Computed properties of SrMgBr2 (R-3m)

This crystal was derived from SrCaF2 (R-3m) by replacing F by Br, then replacing Ca by Mg.

Structure relaxed by r2SCAN in our DFT code. Relaxed separately: the hybrid HSE06 (our DFT code), PBEsol (our DFT code) and the machine-learned potential MACE-MPA-0.

Computing times, on virtual CPUs of a shared AMD EPYC server
Method | k-points | One run
r2SCAN (our DFT code) | 10×10×10 | 65 s on 1 CPU
PBEsol (our DFT code) | 10×10×10 | 36 s on 1 CPU
r2SCAN-L (VASP) | 10×10×10 | not given
r2SCAN+D3(BJ) (VASP) | 10×10×10 | not given
HSE06 (our DFT code) | 10×10×10 | 31 s on 16 CPUs
MACE-MPA-0 | n/a | under 1 s on 1 CPU
One run is the wall time to compute the 4-atom cell from scratch, at fixed geometry with those k-points, plus any analysis of its bands, orbitals and charges, which differs between methods.

A machine-learned potential finds that this structure, once disturbed, distorts and gains at least 45 meV per atom. The formation energy's elemental references include the Br2 molecule.

Property | r2SCAN | HSE06 | PBEsol | MACE-MPA-0
Band gap (eV) | 0.65 | 1.16 | 0.42 | n/a
Formation energy (eV/atom) | −1.502 | −1.438 | −1.345 | −1.376
Volume per atom (Å³) | 48.83 | 50.96 | 43.92 | 51.48
Harmonic-mean electron mass (m_e) | 0.275 | 0.330 | n/a | n/a
Harmonic-mean hole mass (m_e) | 0.41 | 0.50 | 0.41 | n/a
Highest TO phonon at Γ (cm⁻¹) | 167 | 162 | 167 | 162

In r2SCAN the gap is indirect; the valence edge is mainly Mg s; the conduction edge is mainly Mg p. Local-orbital LDA in the program SIESTA disagrees on the volume per atom, giving 37.87 Å³.

At 0 K, r2SCAN finds a vibration that is very soft or unstable.

The crystal is trigonal (R-3m). Its primitive cell in POSCAR format:
SrMgBr2
1.0
0 0 -4.4417
-3.8467 0 -2.2209
1.2822 11.4321 2.2209
Br Mg Sr
2 1 1
Direct
0.3809 0.3809 0.1428
0.6191 0.6191 0.8572
0.5 0.5 0.5
0 0 0

Sr has 6 Br at 3.04 Å.